Computed properties of Ti3V3C5N (P4/mmm)

The starting structure is that of TiC (Fm-3m), with 1/6 of the C replaced by N and 1/2 of the Ti replaced by V in one ordered arrangement.

r2SCAN: meta-GGA DFT (our DFT code), gave the structure
HSE06: hybrid DFT (our DFT code), relaxed for itself
PBEsol: plane-wave DFT (our DFT code), relaxed for itself
MACE-MPA-0: machine-learned potential, relaxed for itself

Computing times, on virtual CPUs of a shared AMD EPYC server
Method | k-points | One run
r2SCAN (our DFT code) | 12×12×3 | 46 s on 1 CPU
r2SCAN (VASP) | 12×12×3 | not given
PBEsol (our DFT code) | 12×12×3 | 28 s on 1 CPU
mTASK (VASP) | 12×12×3 | not given
r2SCAN+D3(BJ) (our DFT code) | 12×12×3 | 27 s on 1 CPU
HSE06 (our DFT code) | 11×11×3 | 30 s on 6 CPUs
HSE12 (our DFT code) | 11×11×3 | 42 s on 6 CPUs
MACE-MPA-0 | n/a | under 1 s on 1 CPU
PBEsol+DMFT (w2dynamics) | 12×12×4 | not given
One run is the wall time to compute the 12-atom cell from scratch, at fixed geometry with those k-points, plus any analysis of its bands, orbitals and charges, which differs between methods. DMFT's k-points and times are for primitive cells, which can have fewer atoms, and one run covers its bands and all the iterations of its loop.

The formation energy's elemental references include diamond-cubic C. HSE06 tends to make a metal's bands too wide and its moments too large, so a GGA is often nearer to measurement. The density of states is a broadened average over interpolated bands, and can be 20% or more from the value at the Fermi level itself.

The crystal is tetragonal (P4/mmm). Its primitive cell in extended XYZ format, in Å:
12
Lattice="2.9904 0 0 0 2.9904 0 0 0 12.6372" pbc="T T T"
C 0 0 0
C 1.495 1.495 2.116
C 0 0 4.226
C 0 0 8.411
C 1.495 1.495 10.521
N 1.495 1.495 6.319
Ti 1.495 1.495 0
Ti 1.495 1.495 4.238
Ti 1.495 1.495 8.399
V 0 0 10.524
V 0 0 2.113
V 0 0 6.319

At 0 K, MACE-MPA-0 finds no imaginary vibration in a supercell of 48 atoms.

Property | Method and value
Formation energy (eV/atom) | r2SCAN gives −0.915, HSE06 gives −0.874, PBEsol gives −0.845, MACE-MPA-0 gives −0.816
Volume per atom (Å³) | r2SCAN gives 9.42, HSE06 gives 9.21, PBEsol gives 9.21, MACE-MPA-0 gives 9.45
Bulk modulus (GPa) | MACE-MPA-0 gives 299
Density of states within 0.4 eV of E_F (states/eV per atom) | r2SCAN gives 0.45, HSE06 gives 0.34, PBEsol gives 0.45

It has no band gap in r2SCAN, and the states at the Fermi level are mainly V d and Ti d. It has none in HSE06 or HSE12 either. Dynamical mean-field theory (PBEsol+DMFT in w2dynamics; U = 4.6 eV and J = 0.57 eV on Ti d; U = 5.8 eV and J = 0.64 eV on V d; a static U of 6 eV on N p) describes the paramagnet at 600 K. Such results depend on U and J, and some true Mott insulators stay metals. The paramagnet is a Fermi liquid. It has a mass enhancement of 1.3 and no large unscreened d moment.